Relaxed structures: CdSiAs2

The amount of Fe in CdSiAs2 was varied, by putting it in place of one Si atom in cells of 40 and 16 atoms. In each cell the atoms and the lattice relaxed.

CdSiAs2 (I-42d), relaxed in r2SCAN+rVV10:
{"group": "I-42d", "cell": {"a": 5.898, "c": 10.889}, "sites": [["As", "8d", 0.21, 0.25, 0.625], ["Cd", "4a", 0, 0, 0], ["Si", "4b", 0, 0, 0.5]]}

CdSiAs2 (I-42d), relaxed in r2SCAN0:
{"group": "I-42d", "cell": {"a": 5.891, "c": 10.877}, "sites": [["As", "8d", 0.2086, 0.25, 0.625], ["Cd", "4a", 0, 0, 0], ["Si", "4b", 0, 0, 0.5]]}

Fe substituting for Si in CdSiAs2 (I-42d), 10% Fe, spin-polarized, relaxed in r2SCAN:
{"group": "I-4", "cell": {"a": 13.212, "c": 10.998}, "sites": [["As", "8g", 0.033, 0.3582, 0.6246], ["As", "8g", 0.0411, 0.8333, 0.3755], ["As", "8g", 0.0609, 0.8687, 0.8706], ["As", "8g", 0.0656, 0.3415, 0.1258], ["As", "8g", 0.2377, 0.7553, 0.621], ["Cd", "2b", 0, 0, 0.5], ["Cd", "2c", 0, 0.5, 0.25], ["Cd", "8g", 0.0967, 0.7016, 0.9946], ["Cd", "8g", 0.0982, 0.1995, 0.7493], ["Fe", "2a", 0, 0, 0], ["Si", "2d", 0, 0.5, 0.75], ["Si", "8g", 0.101, 0.6995, 0.4988], ["Si", "8g", 0.1029, 0.2019, 0.254]]}

Fe substituting for Si in CdSiAs2 (I-42d), 10% Fe, spin-polarized, relaxed in PBEsol (doubtful):
{"group": "I-4", "cell": {"a": 13.099, "c": 10.972}, "sites": [["As", "8g", 0.0339, 0.3563, 0.6258], ["As", "8g", 0.0426, 0.8356, 0.3738], ["As", "8g", 0.0592, 0.8727, 0.879], ["As", "8g", 0.0644, 0.342, 0.1253], ["As", "8g", 0.2384, 0.7558, 0.6214], ["Cd", "2b", 0, 0, 0.5], ["Cd", "2c", 0, 0.5, 0.25], ["Cd", "8g", 0.0968, 0.199, 0.7536], ["Cd", "8g", 0.0968, 0.7006, 0.9941], ["Fe", "2a", 0, 0, 0], ["Si", "2d", 0, 0.5, 0.75], ["Si", "8g", 0.1012, 0.7005, 0.4983], ["Si", "8g", 0.1021, 0.2003, 0.2522]]}

Fe substituting for Si in CdSiAs2 (I-42d), 10% Fe, spin-polarized, relaxed in r2SCAN+rVV10:
{"group": "I-4", "cell": {"a": 13.167, "c": 10.942}, "sites": [["As", "8g", 0.0331, 0.358, 0.6247], ["As", "8g", 0.0412, 0.8336, 0.3754], ["As", "8g", 0.0609, 0.8686, 0.8709], ["As", "8g", 0.0654, 0.3416, 0.1258], ["As", "8g", 0.238, 0.7553, 0.6209], ["Cd", "2b", 0, 0, 0.5], ["Cd", "2c", 0, 0.5, 0.25], ["Cd", "8g", 0.0966, 0.7014, 0.9943], ["Cd", "8g", 0.0982, 0.1994, 0.7495], ["Fe", "2a", 0, 0, 0], ["Si", "2d", 0, 0.5, 0.75], ["Si", "8g", 0.1011, 0.6996, 0.4988], ["Si", "8g", 0.1029, 0.202, 0.2539]]}

Fe substituting for Si in CdSiAs2 (I-42d), 10% Fe, spin-polarized, relaxed in HSE06:
{"group": "I-4", "cell": {"a": 13.226, "c": 11.018}, "sites": [["As", "8g", 0.0326, 0.3584, 0.6245], ["As", "8g", 0.0409, 0.8331, 0.3757], ["As", "8g", 0.0613, 0.8672, 0.8691], ["As", "8g", 0.0658, 0.3416, 0.1258], ["As", "8g", 0.2378, 0.7554, 0.6208], ["Cd", "2b", 0, 0, 0.5], ["Cd", "2c", 0, 0.5, 0.25], ["Cd", "8g", 0.0967, 0.7012, 0.9945], ["Cd", "8g", 0.0988, 0.1996, 0.7487], ["Fe", "2a", 0, 0, 0], ["Si", "2d", 0, 0.5, 0.75], ["Si", "8g", 0.1011, 0.6995, 0.499], ["Si", "8g", 0.1029, 0.2022, 0.2541]]}

Fe substituting for Si in CdSiAs2 (I-42d), 25% Fe, spin-polarized, relaxed in r2SCAN:
16
Lattice="2.9418 2.9496 -5.5405 -2.9418 -2.9496 -5.5405 -5.8893 5.905 0" pbc="T T T"
As -1.665 1.469 -9.666
As -4.133 4.399 -9.731
Si -2.943 0.001 -8.306
Cd -0.001 2.951 -8.239
As -1.464 -1.248 -6.937
As -4.422 1.251 -6.937
As -1.468 4.682 -6.912
As -4.424 7.125 -6.912
Si -0.027 0.04 -5.543
Cd -2.958 2.979 -5.537
Si 0.024 5.863 -5.543
Cd -2.934 8.829 -5.537
As -4.701 4.459 -4.191
As -1.28 1.484 -4.125
Fe -5.888 2.954 -2.779
Cd -2.946 5.904 -2.832

Fe substituting for Si in CdSiAs2 (I-42d), 25% Fe, spin-polarized, relaxed in PBEsol (doubtful):
16
Lattice="2.9215 2.9136 -5.4894 -2.9215 -2.9136 -5.4894 -5.853 5.8372 0" pbc="T T T"
As -1.639 1.455 -9.586
As -4.082 4.404 -9.584
Si -2.924 0.003 -8.228
Cd -0.003 2.916 -8.146
As -1.456 -1.263 -6.872
As -4.392 1.268 -6.872
As -1.506 4.676 -6.902
As -4.352 6.993 -6.902
Si -0.017 0.017 -5.489
Cd -2.932 2.976 -5.487
Cd -2.926 8.693 -5.487
As -1.288 1.463 -4.096
As -4.697 4.352 -4.094
Fe -5.851 2.921 -2.751
Cd -2.929 5.835 -2.823
Si -2.909 2.902 0

Fe substituting for Si in CdSiAs2 (I-42d), 25% Fe, spin-polarized, relaxed in r2SCAN+rVV10:
16
Lattice="2.9305 2.9394 -5.5132 -2.9305 -2.9394 -5.5132 -5.8662 5.8841 0" pbc="T T T"
As -4.117 4.383 -9.681
As -1.653 1.463 -9.619
Si -2.932 0.001 -8.266
Cd -0.001 2.941 -8.196
As -1.458 -1.248 -6.904
As -4.405 1.25 -6.904
As -1.465 4.663 -6.879
As -4.404 7.102 -6.879
Si -0.029 0.04 -5.516
Cd -2.949 2.969 -5.509
Si 0.026 5.841 -5.516
Cd -2.919 8.797 -5.509
As -4.682 4.443 -4.168
As -1.28 1.479 -4.105
Fe -5.865 2.943 -2.766
Cd -2.934 5.883 -2.819

Fe substituting for Si in CdSiAs2 (I-42d), 25% Fe, spin-polarized, relaxed in r2SCAN0:
16
Lattice="2.9312 2.936 -5.5407 -2.9312 -2.936 -5.5407 -5.8692 5.8789 0" pbc="T T T"
Cd -5.863 5.871 -11.079
As -4.144 4.367 -9.759
As -1.668 1.465 -9.662
Si -2.933 0.002 -8.306
Cd -0.002 2.938 -8.257
As -1.463 -1.234 -6.937
As -4.403 1.238 -6.937
As -1.441 4.641 -6.892
As -4.431 7.114 -6.892
Si -0.033 0.04 -5.541
Cd -2.941 2.947 -5.538
Si 0.03 5.836 -5.541
As -4.66 4.451 -4.219
As -1.267 1.474 -4.121
Fe -5.867 2.941 -2.778
Cd -2.936 5.877 -2.814

Fe substituting for Si in CdSiAs2 (I-42d), 25% Fe, spin-polarized, relaxed in HSE06:
16
Lattice="2.9464 2.9483 -5.5698 -2.9464 -2.9483 -5.5698 -5.9025 5.9063 0" pbc="T T T"
As -4.159 4.395 -9.806
As -1.672 1.472 -9.713
Si -2.949 0.002 -8.349
Cd -0.002 2.951 -8.29
As -1.47 -1.245 -6.976
As -4.428 1.25 -6.976
As -1.453 4.672 -6.931
As -4.455 7.135 -6.931
Si -0.037 0.038 -5.569
Cd -2.956 2.967 -5.57
Si 0.032 5.863 -5.569
Cd -2.951 8.841 -5.57
As -4.695 4.465 -4.236
As -1.279 1.482 -4.143
Fe -5.9 2.956 -2.79
Cd -2.954 5.904 -2.84
